Relaxed structures: Ag2Zn7

In Ag2Zn7, one Ag atom in 6 was replaced by Ni or Cd. All runs used one cell of 27 atoms, in which the atoms and the lattice relaxed.

Ag2Zn7 (P-31m), relaxed in r2SCAN (VASP):
{"group": "P-31m", "cell": {"a": 4.834, "c": 6.604}, "sites": [["Ag", "2c", "1/3", "2/3", 0], ["Zn", "1a", 0, 0, 0], ["Zn", "6k", 0, 0.3295, 0.6607]]}

Ni substituting for Ag in Ag2Zn7 (P-31m), 1 in 6, relaxed in r2SCAN (VASP):
{"group": "R32", "cell": {"a": 8.308, "c": 19.684}, "sites": [["Ag", "6c", 0, 0, 0.1655], ["Ag", "9e", 0, 0.6689, 0.5], ["Ni", "3b", 0, 0, 0.5], ["Zn", "9e", 0, 0.3242, 0.5], ["Zn", "18f", 0.1046, 0.2149, 0.6086], ["Zn", "18f", 0.1064, 0.5504, 0.6138], ["Zn", "18f", 0.1095, 0.2211, 0.2804]]}

Ni substituting for Ag in Ag2Zn7 (P-31m), 1 in 6, relaxed in PBEsol (VASP):
{"group": "R32", "cell": {"a": 8.266, "c": 19.542}, "sites": [["Ag", "6c", 0, 0, 0.3346], ["Ag", "9d", 0, 0.669, 0], ["Ni", "3a", 0, 0, 0], ["Zn", "9d", 0, 0.3254, 0], ["Zn", "18f", 0.105, 0.2149, 0.1087], ["Zn", "18f", 0.1066, 0.5512, 0.1138], ["Zn", "18f", 0.1093, 0.2212, 0.7801]]}

Cd substituting for Ag in Ag2Zn7 (P-31m), 1 in 6, relaxed in r2SCAN (VASP):
{"group": "R32", "cell": {"a": 8.426, "c": 19.838}, "sites": [["Ag", "6c", 0, 0, 0.1678], ["Ag", "9e", 0, 0.668, 0.5], ["Cd", "3b", 0, 0, 0.5], ["Zn", "9e", 0, 0.3381, 0.5], ["Zn", "18f", 0.1057, 0.5518, 0.2815], ["Zn", "18f", 0.1086, 0.552, 0.9461], ["Zn", "18f", 0.1091, 0.2209, 0.9456]]}

Cd substituting for Ag in Ag2Zn7 (P-31m), 1 in 6, relaxed in PBEsol (VASP):
{"group": "R32", "cell": {"a": 8.381, "c": 19.698}, "sites": [["Ag", "6c", 0, 0, 0.3322], ["Ag", "9d", 0, 0.6682, 0], ["Cd", "3a", 0, 0, 0], ["Zn", "9d", 0, 0.3383, 0], ["Zn", "18f", 0.1056, 0.5517, 0.7814], ["Zn", "18f", 0.1089, 0.5523, 0.446], ["Zn", "18f", 0.1095, 0.2208, 0.4454]]}
